Relaxed structures: LiFeP

The amount of Cu in LiFeP was varied, by putting it in place of one Li atom in cells of 24 and 12 atoms. In each cell the atoms and the lattice relaxed.

LiFeP (P4/nmm), relaxed in r2SCAN (VASP):
{"group": "P4/nmm", "origin": 2, "cell": {"a": 3.672, "c": 5.837}, "sites": [["Fe", "2a", 0.25, 0.75, 0], ["Li", "2c", 0.25, 0.25, 0.6531], ["P", "2c", 0.25, 0.25, 0.204]]}

LiFeP (P4/nmm), relaxed in vdW-DF-cx (SIESTA):
{"group": "P4/nmm", "origin": 2, "cell": {"a": 3.667, "c": 5.898}, "sites": [["Fe", "2a", 0.25, 0.75, 0], ["Li", "2c", 0.25, 0.25, 0.6526], ["P", "2c", 0.25, 0.25, 0.2112]]}

Cu substituting for Li in LiFeP (P4/nmm), 12.5% Cu, relaxed in r2SCAN (VASP):
{"group": "I4mm", "cell": {"a": 7.323, "c": 11.487}, "sites": [["Cu", "2a", 0, 0, 0.5699], ["Fe", "8d", 0, 0.2482, 0.2518], ["Fe", "8d", 0, 0.2489, 0.7475], ["Li", "2a", 0, 0, 0.0756], ["Li", "4b", 0, 0.5, 0.076], ["Li", "8c", 0.2492, 0.2492, 0.4242], ["P", "2a", 0, 0, 0.3621], ["P", "2a", 0, 0, 0.8533], ["P", "4b", 0, 0.5, 0.3535], ["P", "8c", 0.2483, 0.2483, 0.1465]]}

Cu substituting for Li in LiFeP (P4/nmm), 12.5% Cu, relaxed in PBEsol (VASP):
{"group": "I4mm", "cell": {"a": 7.272, "c": 11.456}, "sites": [["Cu", "2a", 0, 0, 0.5717], ["Fe", "8d", 0, 0.2481, 0.2519], ["Fe", "8d", 0, 0.249, 0.7477], ["Li", "2a", 0, 0, 0.0766], ["Li", "4b", 0, 0.5, 0.0767], ["Li", "8c", 0.2497, 0.2497, 0.4234], ["P", "2a", 0, 0, 0.3642], ["P", "2a", 0, 0, 0.8553], ["P", "4b", 0, 0.5, 0.3552], ["P", "8c", 0.2486, 0.2486, 0.1441]]}

Cu substituting for Li in LiFeP (P4/nmm), 12.5% Cu, relaxed in vdW-DF-cx (SIESTA):
{"group": "I4mm", "cell": {"a": 7.296, "c": 11.631}, "sites": [["Cu", "2a", 0, 0, 0.5727], ["Fe", "8d", 0, 0.248, 0.2518], ["Fe", "8d", 0, 0.2492, 0.7476], ["Li", "2a", 0, 0, 0.0755], ["Li", "4b", 0, 0.5, 0.0759], ["Li", "8c", 0.2495, 0.2495, 0.4243], ["P", "2a", 0, 0, 0.3652], ["P", "2a", 0, 0, 0.8566], ["P", "4b", 0, 0.5, 0.357], ["P", "8c", 0.2485, 0.2485, 0.1422]]}

Cu substituting for Li in LiFeP (P4/nmm), 25% Cu, relaxed in r2SCAN (VASP):
12
Lattice="-3.6502 3.6502 0 -3.6502 -3.6502 0 3.6502 0 5.6662" pbc="T T T"
P -3.65 1.825 1.217
P -3.65 -1.825 1.251
Li -5.475 0 1.97
Li -1.825 0 1.97
Cu 0 1.825 3.625
Li 0 -1.825 3.711
P -1.825 0 4.475
P 1.825 0 4.475
Fe 0 0.007 5.659
Fe -1.818 1.825 5.659
Fe 1.818 1.825 5.659
Fe 0 3.644 5.659

Cu substituting for Li in LiFeP (P4/nmm), 25% Cu, relaxed in PBEsol (VASP):
12
Lattice="-3.6229 3.6229 0 -3.6229 -3.6229 0 3.6229 0 5.6516" pbc="T T T"
P -3.623 1.811 1.233
P -3.623 -1.811 1.267
Li -5.434 0 1.96
Li -1.811 0 1.96
Cu 0 1.811 3.635
Li 0 -1.811 3.703
P -1.811 0 4.432
P 1.811 0 4.432
Fe 0 0.005 5.647
Fe -1.806 1.811 5.647
Fe 1.806 1.811 5.647
Fe 0 3.618 5.647

Cu substituting for Li in LiFeP (P4/nmm), 25% Cu, relaxed in vdW-DF-cx (SIESTA):
12
Lattice="-3.6387 3.6387 0 -3.6387 -3.6387 0 3.6387 0 5.7323" pbc="T T T"
P -3.639 -1.819 1.289
P -3.639 1.819 1.27
Li -5.458 0 1.996
Li -1.819 0 1.996
Cu 0 1.819 3.699
Li 0 -1.819 3.752
P -1.819 0 4.476
P 1.819 0 4.476
Fe 0 0.01 5.726
Fe -1.809 1.819 5.726
Fe 1.809 1.819 5.726
Fe 0 3.629 5.726
